Relaxed structures: MoAs

The outermost plane of Mo on both faces of a (001) film of MoAs was replaced by Fe, Nb or Ta. The film has 12 atoms in its cell. They relaxed, at the in-plane lattice that an earlier step gave it.

A (001) film of MoAs, about 10 Å thick, relaxed in PBE (GPAW):
12
Lattice="6.0511 0 0 0 3.3812 0 0 0 21.7946" pbc="T T F"
Mo 0.14 0.845 6.859
As 1.943 2.536 7.166
As 4.096 0.845 8.084
Mo 5.976 2.536 8.825
Mo 2.944 2.536 9.715
As 1.163 0.845 10.471
As 4.888 2.536 11.323
Mo 3.107 0.845 12.08
Mo 0.076 0.845 12.969
As 1.955 2.536 13.711
As 4.108 0.845 14.629
Mo 5.911 2.536 14.935

A (001) film of MoAs, about 10 Å thick, with Fe for the outermost Mo, spin-polarized, relaxed in PBE (GPAW):
12
Lattice="6.0511 0 0 0 3.3812 0 0 0 21.0737" pbc="T T F"
Fe 0.219 0.845 6.639
As 1.877 2.536 6.83
As 4.158 0.845 7.697
Mo 5.978 2.536 8.527
Mo 2.977 2.536 9.307
As 1.178 0.845 10.089
As 4.873 2.536 10.985
Mo 3.074 0.845 11.766
Mo 0.073 0.845 12.547
As 1.893 2.536 13.377
As 4.174 0.845 14.243
Fe 5.832 2.536 14.435

A (001) film of MoAs, about 10 Å thick, with Nb for the outermost Mo, relaxed in PBE (GPAW):
12
Lattice="6.0511 0 0 0 3.3812 0 0 0 21.0737" pbc="T T F"
Nb 0.128 0.845 6.347
As 1.928 2.536 6.846
As 4.141 0.845 7.754
Mo 5.966 2.536 8.496
Mo 2.948 2.536 9.337
As 1.169 0.845 10.103
As 4.882 2.536 10.971
Mo 3.103 0.845 11.737
Mo 0.085 0.845 12.578
As 1.91 2.536 13.32
As 4.123 0.845 14.228
Nb 5.924 2.536 14.726

A (001) film of MoAs, about 10 Å thick, with Ta for the outermost Mo, relaxed in PBE (GPAW):
12
Lattice="6.0511 0 0 0 3.3812 0 0 0 21.0737" pbc="T T F"
Ta 0.124 0.845 6.4
As 1.958 2.536 6.808
As 4.105 0.845 7.742
Mo 5.969 2.536 8.49
Mo 2.943 2.536 9.336
As 1.177 0.845 10.107
As 4.875 2.536 10.967
Mo 3.108 0.845 11.738
Mo 0.083 0.845 12.584
As 1.946 2.536 13.332
As 4.093 0.845 14.266
Ta 5.927 2.536 14.674
